Relaxed structures: Ba2HfZrO6

In Ba2HfZrO6, one Hf atom in 4 was replaced by In or Ta. All runs used one cell of 40 atoms, in which the atoms and the lattice relaxed.

In substituting for Hf in Ba2HfZrO6 (P4/mmm), 1 in 4, spin-polarized, relaxed in PBE (VASP):
{"group": "I4/mmm", "cell": {"a": 8.466, "c": 16.934}, "sites": [["Ba", "16m", 0.2474, 0.2474, 0.3766], ["Hf", "2a", 0, 0, 0], ["Hf", "4c", 0, 0.5, 0], ["In", "2b", 0, 0, 0.5], ["O", "4e", 0, 0, 0.1231], ["O", "4e", 0, 0, 0.3705], ["O", "8g", 0, 0.5, 0.1246], ["O", "8i", 0, 0.2492, 0], ["O", "8j", 0, 0.2575, 0.5], ["O", "16n", 0, 0.2506, 0.2481], ["Zr", "4d", 0, 0.5, 0.25], ["Zr", "4e", 0, 0, 0.2488]]}

Ta substituting for Hf in Ba2HfZrO6 (P4/mmm), 1 in 4, relaxed in PBE (VASP):
{"group": "I4/mmm", "cell": {"a": 8.414, "c": 16.863}, "sites": [["Ba", "16m", 0.2493, 0.2493, 0.1252], ["Hf", "2a", 0, 0, 0], ["Hf", "4c", 0, 0.5, 0], ["O", "4e", 0, 0, 0.1245], ["O", "4e", 0, 0, 0.3797], ["O", "8g", 0, 0.5, 0.1236], ["O", "8i", 0, 0.2505, 0], ["O", "8j", 0, 0.2441, 0.5], ["O", "16n", 0, 0.2497, 0.2511], ["Ta", "2b", 0, 0, 0.5], ["Zr", "4d", 0, 0.5, 0.25], ["Zr", "4e", 0, 0, 0.2504]]}
